Relaxed structures: Cs4ZnHgCl8

In Cs4ZnHgCl8, every Cs atom was replaced by K or Rb. Each began in the structure of Cs4ZnHgCl8, and the atoms and the lattice relaxed within its symmetry.

Cs4ZnHgCl8 (Pm), relaxed in r2SCAN (VASP):
{"group": "Pm", "cell": {"a": 7.108, "b": 7.404, "c": 9.997, "beta": 110.68}, "sites": [["Cl", "1a", 0.3419, 0, 0.5178], ["Cl", "1a", 0.4049, 0, 0.1558], ["Cl", "1b", 0.5689, 0.5, 0.8573], ["Cl", "1b", 0.6511, 0.5, 0.4585], ["Cl", "2c", 0.0448, 0.2335, 0.789], ["Cl", "2c", 0.9806, 0.2447, 0.2145], ["Cs", "1a", 0.6628, 0, 0.906], ["Cs", "1a", 0.8076, 0, 0.4673], ["Cs", "1b", 0.1922, 0.5, 0.5273], ["Cs", "1b", 0.3201, 0.5, 0.0978], ["Hg", "1b", 0.8133, 0.5, 0.7322], ["Zn", "1a", 0.1862, 0, 0.273]]}

Cs4ZnHgCl8 (Pm), relaxed in PBEsol (VASP):
{"group": "Pm", "cell": {"a": 7.106, "b": 7.318, "c": 9.816, "beta": 110.09}, "sites": [["Cl", "1a", 0.3473, 0, 0.5236], ["Cl", "1a", 0.4062, 0, 0.1538], ["Cl", "1b", 0.5687, 0.5, 0.8595], ["Cl", "1b", 0.6453, 0.5, 0.4513], ["Cl", "2c", 0.0354, 0.2335, 0.7849], ["Cl", "2c", 0.9872, 0.2459, 0.2196], ["Cs", "1a", 0.684, 0, 0.9139], ["Cs", "1a", 0.8039, 0, 0.4638], ["Cs", "1b", 0.1964, 0.5, 0.5319], ["Cs", "1b", 0.3069, 0.5, 0.0911], ["Hg", "1b", 0.8032, 0.5, 0.7242], ["Zn", "1a", 0.1927, 0, 0.2778]]}

Cs4ZnHgCl8 (Pm), relaxed in vdW-DF-cx (SIESTA):
{"group": "Pm", "cell": {"a": 6.916, "b": 7.267, "c": 9.868, "beta": 109.82}, "sites": [["Cl", "1a", 0.2865, 0, 0.861], ["Cl", "1a", 0.8027, 0, 0.4564], ["Cl", "1b", 0.183, 0.5, 0.5211], ["Cl", "1b", 0.7505, 0.5, 0.1531], ["Cl", "2c", 0.2517, 0.2482, 0.2123], ["Cl", "2c", 0.7259, 0.2721, 0.7907], ["Cs", "1a", 0.331, 0, 0.5288], ["Cs", "1a", 0.7808, 0, 0.0998], ["Cs", "1b", 0.2403, 0.5, 0.9015], ["Cs", "1b", 0.6656, 0.5, 0.4686], ["Hg", "1a", 0.9086, 0, 0.733], ["Zn", "1b", 0.096, 0.5, 0.2706]]}

K4ZnHgCl8 (Pm), relaxed in PBEsol (VASP):
{"group": "Pm", "cell": {"a": 7.134, "b": 7.087, "c": 8.599, "beta": 108.21}, "sites": [["Cl", "1a", 0.4215, 0, 0.57], ["Cl", "1a", 0.423, 0, 0.1347], ["Cl", "1b", 0.5622, 0.5, 0.8859], ["Cl", "1b", 0.5653, 0.5, 0.3992], ["Cl", "2c", 0.0048, 0.2381, 0.7601], ["Cl", "2c", 0.0203, 0.245, 0.2482], ["Hg", "1b", 0.7541, 0.5, 0.6919], ["K", "1a", 0.7373, 0, 0.9378], ["K", "1a", 0.7895, 0, 0.445], ["K", "1b", 0.2149, 0.5, 0.5551], ["K", "1b", 0.2442, 0.5, 0.0605], ["Zn", "1a", 0.238, 0, 0.3033]]}

K4ZnHgCl8 (Pm), relaxed in vdW-DF-cx (SIESTA):
{"group": "Pm", "cell": {"a": 7.074, "b": 7.011, "c": 8.738, "beta": 108.68}, "sites": [["Cl", "1a", 0.4172, 0, 0.5714], ["Cl", "1a", 0.418, 0, 0.1321], ["Cl", "1b", 0.5707, 0.5, 0.8907], ["Cl", "1b", 0.5714, 0.5, 0.3973], ["Cl", "2c", 0.0068, 0.2502, 0.2455], ["Cl", "2c", 0.018, 0.2346, 0.7623], ["Hg", "1b", 0.7592, 0.5, 0.6925], ["K", "1a", 0.7336, 0, 0.9362], ["K", "1a", 0.7876, 0, 0.4457], ["K", "1b", 0.2182, 0.5, 0.5559], ["K", "1b", 0.2435, 0.5, 0.0612], ["Zn", "1a", 0.231, 0, 0.3013]]}

Rb4ZnHgCl8 (Pm), relaxed in PBEsol (VASP):
{"group": "Pm", "cell": {"a": 7.249, "b": 7.155, "c": 9.077, "beta": 108.87}, "sites": [["Cl", "1a", 0.3948, 0, 0.5529], ["Cl", "1a", 0.4102, 0, 0.1406], ["Cl", "1b", 0.5722, 0.5, 0.8778], ["Cl", "1b", 0.5929, 0.5, 0.418], ["Cl", "2c", 0.0109, 0.2364, 0.767], ["Cl", "2c", 0.0128, 0.2458, 0.2399], ["Hg", "1b", 0.77, 0.5, 0.7012], ["Rb", "1a", 0.7212, 0, 0.9315], ["Rb", "1a", 0.7891, 0, 0.4483], ["Rb", "1b", 0.2137, 0.5, 0.5503], ["Rb", "1b", 0.266, 0.5, 0.0698], ["Zn", "1a", 0.2226, 0, 0.2957]]}

Rb4ZnHgCl8 (Pm), relaxed in vdW-DF-cx (SIESTA):
{"group": "Pm", "cell": {"a": 6.927, "b": 7.14, "c": 9.425, "beta": 110.51}, "sites": [["Cl", "1a", 0.3773, 0, 0.5459], ["Cl", "1a", 0.4161, 0, 0.146], ["Cl", "1b", 0.5658, 0.5, 0.8724], ["Cl", "1b", 0.6173, 0.5, 0.4275], ["Cl", "2c", 0.0394, 0.2313, 0.7784], ["Cl", "2c", 0.9851, 0.251, 0.2269], ["Hg", "1b", 0.7854, 0.5, 0.7127], ["Rb", "1a", 0.6996, 0, 0.9188], ["Rb", "1a", 0.8046, 0, 0.4598], ["Rb", "1b", 0.198, 0.5, 0.539], ["Rb", "1b", 0.2796, 0.5, 0.0813], ["Zn", "1a", 0.2075, 0, 0.2861]]}

Rb4ZnHgCl8 (Pm), held on the lattice of Cs4ZnHgCl8, relaxed in r2SCAN (VASP):
{"group": "Pm", "cell": {"a": 7.098, "b": 7.402, "c": 10.006, "beta": 110.72}, "sites": [["Cl", "1a", 0.3748, 0, 0.5326], ["Cl", "1a", 0.4277, 0, 0.1636], ["Cl", "1b", 0.5462, 0.5, 0.8513], ["Cl", "1b", 0.6191, 0.5, 0.4387], ["Cl", "2c", 0.0082, 0.2434, 0.2309], ["Cl", "2c", 0.0138, 0.2382, 0.7748], ["Hg", "1b", 0.7693, 0.5, 0.7082], ["Rb", "1a", 0.7193, 0, 0.9299], ["Rb", "1a", 0.8149, 0, 0.4662], ["Rb", "1b", 0.1834, 0.5, 0.5297], ["Rb", "1b", 0.2818, 0.5, 0.0784], ["Zn", "1a", 0.2195, 0, 0.2899]]}

Rb4ZnHgCl8 (Pm), held on the lattice of Cs4ZnHgCl8, relaxed in PBEsol (VASP):
{"group": "Pm", "cell": {"a": 7.113, "b": 7.321, "c": 9.809, "beta": 110.06}, "sites": [["Cl", "1a", 0.3795, 0, 0.5365], ["Cl", "1a", 0.4262, 0, 0.1606], ["Cl", "1b", 0.5474, 0.5, 0.853], ["Cl", "1b", 0.6099, 0.5, 0.4352], ["Cl", "2c", 0.0095, 0.2379, 0.7717], ["Cl", "2c", 0.0116, 0.2441, 0.2339], ["Hg", "1b", 0.7671, 0.5, 0.705], ["Rb", "1a", 0.7326, 0, 0.9354], ["Rb", "1a", 0.8062, 0, 0.4625], ["Rb", "1b", 0.1921, 0.5, 0.5335], ["Rb", "1b", 0.2738, 0.5, 0.0741], ["Zn", "1a", 0.2228, 0, 0.2931]]}

Rb4ZnHgCl8 (Pm), held on the lattice of Cs4ZnHgCl8, relaxed in vdW-DF-cx (SIESTA):
{"group": "Pm", "cell": {"a": 6.917, "b": 7.266, "c": 9.87, "beta": 109.85}, "sites": [["Cl", "1a", 0.2992, 0, 0.8585], ["Cl", "1a", 0.8141, 0, 0.4364], ["Cl", "1b", 0.1661, 0.5, 0.5371], ["Cl", "1b", 0.7375, 0.5, 0.1582], ["Cl", "2c", 0.2411, 0.2503, 0.2283], ["Cl", "2c", 0.7413, 0.2677, 0.7769], ["Hg", "1a", 0.9257, 0, 0.7098], ["Rb", "1a", 0.3429, 0, 0.5333], ["Rb", "1a", 0.7964, 0, 0.0823], ["Rb", "1b", 0.2188, 0.5, 0.921], ["Rb", "1b", 0.6537, 0.5, 0.4647], ["Zn", "1b", 0.0809, 0.5, 0.2882]]}
